Relaxed structures: Sr2CoNbO6

In Sr2CoNbO6, one Sr atom in 8 was replaced by Rb or La. All runs used one cell of 40 atoms, in which the atoms and the lattice relaxed.

Rb substituting for Sr in Sr2CoNbO6 (Fm-3m), 1 in 8, spin-polarized, relaxed in r2SCAN (doubtful: the cells may be in different spin or electronic states, so their differences needn't come from the stated change):
{"group": "P-43m", "cell": {"a": 7.911}, "sites": [["Co", "4e", 0.2485, 0.2485, 0.7515], ["Nb", "4e", 0.2512, 0.2512, 0.2512], ["O", "12i", 0.0003, 0.2482, 0.7518], ["O", "12i", 0.2433, 0.2433, 0.4998], ["Rb", "1b", 0.5, 0.5, 0.5], ["Sr", "1a", 0, 0, 0], ["Sr", "3c", 0, 0.5, 0.5], ["Sr", "3d", 0, 0, 0.5]]}

Rb substituting for Sr in Sr2CoNbO6 (Fm-3m), 1 in 8, spin-polarized, relaxed in PBEsol (doubtful):
{"group": "P-43m", "cell": {"a": 7.72}, "sites": [["Co", "4e", 0.2491, 0.2491, 0.7509], ["Nb", "4e", 0.2511, 0.2511, 0.2511], ["O", "12i", 0.0057, 0.2487, 0.7513], ["O", "12i", 0.2438, 0.2438, 0.5051], ["Rb", "1b", 0.5, 0.5, 0.5], ["Sr", "1a", 0, 0, 0], ["Sr", "3c", 0, 0.5, 0.5], ["Sr", "3d", 0, 0, 0.5]]}

Rb substituting for Sr in Sr2CoNbO6 (Fm-3m), 1 in 8, spin-polarized, relaxed in r2SCAN+rVV10 (doubtful: the cells may be in different spin or electronic states, so their differences needn't come from the stated change):
{"group": "P-43m", "cell": {"a": 7.888}, "sites": [["Co", "4e", 0.2484, 0.2484, 0.7516], ["Nb", "4e", 0.2514, 0.2514, 0.2514], ["O", "12i", 0.0004, 0.2482, 0.7518], ["O", "12i", 0.2433, 0.2433, 0.5002], ["Rb", "1b", 0.5, 0.5, 0.5], ["Sr", "1a", 0, 0, 0], ["Sr", "3c", 0, 0.5, 0.5], ["Sr", "3d", 0, 0, 0.5]]}

La substituting for Sr in Sr2CoNbO6 (Fm-3m), 1 in 8, spin-polarized, relaxed in r2SCAN (doubtful: the cells may be in different spin or electronic states, so their differences needn't come from the stated change):
{"group": "P-43m", "cell": {"a": 7.923}, "sites": [["Co", "4e", 0.2505, 0.2505, 0.7495], ["La", "1b", 0.5, 0.5, 0.5], ["Nb", "4e", 0.2486, 0.2486, 0.2486], ["O", "12i", 0.0011, 0.2517, 0.2517], ["O", "12i", 0.2542, 0.2542, 0.4989], ["Sr", "1a", 0, 0, 0], ["Sr", "3c", 0, 0.5, 0.5], ["Sr", "3d", 0, 0, 0.5]]}

La substituting for Sr in Sr2CoNbO6 (Fm-3m), 1 in 8, spin-polarized, relaxed in PBEsol (doubtful):
{"group": "P-43m", "cell": {"a": 7.737}, "sites": [["Co", "4e", 0.2507, 0.2507, 0.7493], ["La", "1b", 0.5, 0.5, 0.5], ["Nb", "4e", 0.2483, 0.2483, 0.2483], ["O", "12i", 0.0045, 0.2508, 0.7492], ["O", "12i", 0.254, 0.254, 0.5042], ["Sr", "1a", 0, 0, 0], ["Sr", "3c", 0, 0.5, 0.5], ["Sr", "3d", 0, 0, 0.5]]}

La substituting for Sr in Sr2CoNbO6 (Fm-3m), 1 in 8, spin-polarized, relaxed in r2SCAN+rVV10 (doubtful: the cells may be in different spin or electronic states, so their differences needn't come from the stated change):
{"group": "P-43m", "cell": {"a": 7.899}, "sites": [["Co", "4e", 0.2507, 0.2507, 0.7493], ["La", "1b", 0.5, 0.5, 0.5], ["Nb", "4e", 0.2485, 0.2485, 0.2485], ["O", "12i", 0.0007, 0.2516, 0.2516], ["O", "12i", 0.2541, 0.2541, 0.4991], ["Sr", "1a", 0, 0, 0], ["Sr", "3c", 0, 0.5, 0.5], ["Sr", "3d", 0, 0, 0.5]]}
